V4RuNi2Ge8 (P-4m2)

The starting structure is that of Zr4Ni3As8 (P-4m2), with Zr replaced by V, As replaced by Ge, and the Ni on one of its sites replaced by Ru.

VASP relaxed the atoms and the lattice in PBE, with PBE PAW potentials (V_pv, Ni_pv, Ge_d, Ru_pv), a 520 eV cutoff, Gaussian smearing of 0.1 eV and 7×7×2 k-points along the computed cell's own vectors. The spins are collinear and spin–orbit coupling is left out, so no moment has an orbital part. An atom's moment is the part within a sphere round it, so the atoms' moments needn't add up to the cell's.

Computing times, on virtual CPUs of a shared Intel Xeon server
Method | k-points | Work | Runs | Total CPU time
PBE (VASP) | 7×7×2 | 1 cell of 15 atoms, relaxed | 5 | 2.9 h
A total includes any relaxation, mostly from another method's geometry, and further runs for band edges, spin states, other properties or references, whose cells and meshes can differ.

The PBE formation energy is against the pure elements, each relaxed by the same method, and has no fitted corrections. In a test on known compounds, such values lay typically 0.05 eV per atom from measured enthalpies, and over 0.18 in one case of ten. It doesn't show whether the crystal is stable against other compounds.

The crystal is tetragonal, P-4m2 (No. 115), with a = 3.674 Å, c = 16.564 Å. These and the sites are of the conventional cell, and the computed one has 15 atoms.

Element | Site | Position | Spin moment in PBE (μB)
V | 2g | 1/2, 0, 0.1288 | 0.00
V | 2g | 0, 1/2, 0.3661 | 0.00
Ni | 1c | 1/2, 1/2, 1/2 | 0.00
Ni | 1a | 0, 0, 0 | 0.00
Ge | 2g | 0, 1/2, 0.0798 | 0.00
Ge | 2g | 1/2, 0, 0.4016 | 0.00
Ge | 2f | 1/2, 1/2, 0.2428 | 0.00
Ge | 2e | 0, 0, 0.2442 | 0.00
Ru | 1d | 0, 0, 1/2 | 0.00

Net spin moment of the 15-atom cell: PBE gives 0.00 μB
Formation energy: PBE gives −0.105 eV/atom
Volume: PBE gives 14.91 Å³ per atom

In PBE the state given has no atom with a moment of 0.1 μB or more, and no gap or one of under 0.1 eV. Its spins started with sizes of 2.5 μB on V and 1.5 μB on Ni. The crystal was first relaxed from a start with parallel spins, and two other patterns of signs were then tried at that geometry. Both ended with much the same moments as the first. An order that wasn't tried may lie lower. The relaxation kept the symmetry of the atoms and their starting spins. Any distortions of under 0.02 Å were then averaged out.